Relaxed structures: NdOBr

In NdOBr, every Br atom was replaced by Cl or I. Each began in the structure of NdOBr, and the atoms and the lattice relaxed within its symmetry.

NdOI (P4/nmm), spin-polarized, relaxed in PBEsol (VASP):
{"group": "P4/nmm", "origin": 2, "cell": {"a": 4.004, "c": 9.107}, "sites": [["I", "2c", 0.25, 0.25, 0.3253], ["Nd", "2c", 0.25, 0.25, 0.8752], ["O", "2a", 0.25, 0.75, 0]]}

NdOCl (P4/nmm), held on the lattice of NdOBr, spin-polarized, relaxed in PBEsol (VASP):
{"group": "P4/nmm", "origin": 2, "cell": {"a": 3.978, "c": 7.417}, "sites": [["Cl", "2c", 0.25, 0.25, 0.3443], ["Nd", "2c", 0.25, 0.25, 0.8419], ["O", "2a", 0.25, 0.75, 0]]}
